Relaxed structures: Sr5N2SeS

In Sr5N2SeS, every Sr atom was replaced by Ca or Ba. Each began in the structure of Sr5N2SeS, and the atoms and the lattice relaxed within its symmetry.

Sr5N2SeS (Cm), relaxed in HSE06 (VASP):
{"group": "Cm", "cell": {"a": 14.086, "b": 4.966, "c": 8.121, "beta": 124.94}, "sites": [["N", "2a", 0.1128, 0, 0.4165], ["N", "2a", 0.3881, 0.5, 0.5778], ["S", "2a", 0.1198, 0.5, 0.9663], ["Se", "2a", 0.3758, 0, 0.0323], ["Sr", "2a", 0.0083, 0, 0.012], ["Sr", "2a", 0.1139, 0, 0.7265], ["Sr", "2a", 0.1512, 0.5, 0.3863], ["Sr", "2a", 0.3551, 0, 0.6224], ["Sr", "2a", 0.375, 0.5, 0.2599]]}

Ca5N2SeS (Cm), relaxed in r2SCAN (VASP):
{"group": "Cm", "cell": {"a": 13.217, "b": 4.679, "c": 7.583, "beta": 124.79}, "sites": [["Ca", "2a", 0.0074, 0, 0.0098], ["Ca", "2a", 0.1128, 0, 0.7242], ["Ca", "2a", 0.1524, 0.5, 0.3875], ["Ca", "2a", 0.3531, 0, 0.6192], ["Ca", "2a", 0.3766, 0.5, 0.2639], ["N", "2a", 0.1149, 0, 0.4162], ["N", "2a", 0.3871, 0.5, 0.5807], ["S", "2a", 0.1212, 0.5, 0.9643], ["Se", "2a", 0.3744, 0, 0.0343]]}

Ba5N2SeS (Cm), relaxed in PBEsol (VASP):
{"group": "Cm", "cell": {"a": 14.315, "b": 5.351, "c": 8.025, "beta": 121.08}, "sites": [["Ba", "2a", 0.0082, 0, 0.9971], ["Ba", "2a", 0.1142, 0, 0.5013], ["Ba", "2a", 0.159, 0.5, 0.9066], ["Ba", "2a", 0.3535, 0, 0.0994], ["Ba", "2a", 0.3621, 0.5, 0.4845], ["N", "2a", 0.1245, 0, 0.8251], ["N", "2a", 0.3844, 0.5, 0.1978], ["S", "2a", 0.1135, 0.5, 0.2705], ["Se", "2a", 0.3806, 0, 0.7178]]}

Ba5N2SeS (Cm), relaxed in r2SCAN (VASP):
{"group": "Cm", "cell": {"a": 14.277, "b": 5.613, "c": 7.766, "beta": 117.89}, "sites": [["Ba", "2a", 0.0046, 0, 0.0005], ["Ba", "2a", 0.1249, 0, 0.5173], ["Ba", "2a", 0.1585, 0.5, 0.9055], ["Ba", "2a", 0.3506, 0, 0.1017], ["Ba", "2a", 0.3571, 0.5, 0.4732], ["N", "2a", 0.1376, 0, 0.8432], ["N", "2a", 0.3694, 0.5, 0.1692], ["S", "2a", 0.1115, 0.5, 0.2854], ["Se", "2a", 0.3858, 0, 0.704]]}

Ba5N2SeS (Cm), held on the lattice of Sr5N2SeS, relaxed in HSE06 (VASP):
{"group": "Cm", "cell": {"a": 14.086, "b": 4.966, "c": 8.122, "beta": 124.94}, "sites": [["Ba", "2a", 0.009, 0, 0.0096], ["Ba", "2a", 0.1152, 0, 0.7312], ["Ba", "2a", 0.1535, 0.5, 0.4024], ["Ba", "2a", 0.3509, 0, 0.6089], ["Ba", "2a", 0.3759, 0.5, 0.2588], ["N", "2a", 0.1069, 0, 0.4127], ["N", "2a", 0.3909, 0.5, 0.5825], ["S", "2a", 0.1197, 0.5, 0.9608], ["Se", "2a", 0.3779, 0, 0.0331]]}

Ba5N2SeS (Cm), held on the lattice of Sr5N2SeS, relaxed in PBEsol (VASP):
{"group": "Cm", "cell": {"a": 13.945, "b": 4.951, "c": 8.012, "beta": 125.03}, "sites": [["Ba", "2a", 0.0096, 0, 0.0096], ["Ba", "2a", 0.1156, 0, 0.7328], ["Ba", "2a", 0.1548, 0.5, 0.4119], ["Ba", "2a", 0.3497, 0, 0.6025], ["Ba", "2a", 0.3751, 0.5, 0.2565], ["N", "2a", 0.1064, 0, 0.4109], ["N", "2a", 0.3908, 0.5, 0.5839], ["S", "2a", 0.1186, 0.5, 0.9584], ["Se", "2a", 0.3793, 0, 0.0336]]}

Ba5N2SeS (Cm), held on the lattice of Sr5N2SeS, relaxed in r2SCAN (VASP):
{"group": "Cm", "cell": {"a": 14.109, "b": 4.986, "c": 8.107, "beta": 124.95}, "sites": [["Ba", "2a", 0.0093, 0, 0.0099], ["Ba", "2a", 0.1154, 0, 0.7316], ["Ba", "2a", 0.1544, 0.5, 0.4089], ["Ba", "2a", 0.3504, 0, 0.6049], ["Ba", "2a", 0.3752, 0.5, 0.2576], ["N", "2a", 0.107, 0, 0.4117], ["N", "2a", 0.3906, 0.5, 0.5827], ["S", "2a", 0.1195, 0.5, 0.9598], ["Se", "2a", 0.3781, 0, 0.0329]]}
